Co2Pd3Ni (C2/m)

Co2Pd3Ni was built from Fe2Pd3Ni (C2/m) by replacing Fe by Co.

Method
The geometry is from PBEsol (GPAW, 650 eV cutoff) under symmetry constraints. Single-point runs followed with r2SCAN (VASP) and r2SCAN-L (VASP). Values from the machine-learned potential MACE-MPA-0 follow a separate relaxation.

Computing times, on virtual CPUs of a shared Intel Xeon server
Method | k-points | One run
PBEsol (GPAW) | 11×11×7 | 5.7 min on 8 CPUs
r2SCAN (VASP) | 11×11×7 | not given
r2SCAN-L (VASP) | 11×11×7 | not given
MACE-MPA-0 | n/a | under 1 s on 1 CPU
PBEsol+DMFT (w2dynamics) | 10×10×6 | not given
One run is the wall time to compute the 6-atom cell from scratch, at fixed geometry with those k-points, plus any analysis of its bands, orbitals and charges, which differs between methods. DMFT's k-points and times are for primitive cells, which can have fewer atoms, and one run covers its bands and all the iterations of its loop.

r2SCAN-L is an orbital-free form of r2SCAN, which takes the density's Laplacian in place of the kinetic energy density. The density of states is a broadened average over interpolated bands, and can be 20% or more from the value at the Fermi level itself. The spins were started parallel, and another order may lie lower.

Structure
{"space_group": "C2/m (No. 12)", "abc_angstrom": [8.187, 3.737, 5.213], "angles": [90, 106.95, 90], "sites": [["Co", "4i", 0.329, 0, 0.6603], ["Ni", "2a", 0, 0, 0], ["Pd", "2c", 0, 0, 0.5], ["Pd", "4i", 0.3346, 0, 0.1655]]}

Properties
Property | Method and value
Formation energy (eV/atom) | PBEsol gives 0.061, MACE-MPA-0 gives 0.057
Spin moment per atom (μB) | PBEsol gives 0.92, r2SCAN gives 0.99, r2SCAN-L gives 0.93
Volume per atom (Å³) | PBEsol gives 12.71, MACE-MPA-0 gives 13.39
Bulk modulus (GPa) | MACE-MPA-0 gives 176
Density of states at E_F (states/eV per atom) | PBEsol gives 1.13, r2SCAN gives 0.87, r2SCAN-L gives 1.02

It has no band gap in PBEsol, and the states at the Fermi level are mainly Co d, Pd d and Ni d. The hybrid HSE06 in the program VASP has no result, as it failed a test of convergence. Dynamical mean-field theory (PBEsol+DMFT in w2dynamics; U = 7.3 eV and J = 0.88 eV on Co d; U = 8.5 eV and J = 0.93 eV on Ni d; U = 5.1 eV and J = 0.7 eV on Pd d) describes the paramagnet at 600 K. Such results depend on U and J. The paramagnet is a bad metal, in which d electrons of Co scatter too strongly to form quasiparticles, so it has no mass enhancement. It has unscreened d moments of up to 1.8 μB.

Stability
At 0 K, MACE-MPA-0 finds a vibration that is very soft or unstable. In PBEsol it is unstable against its elements.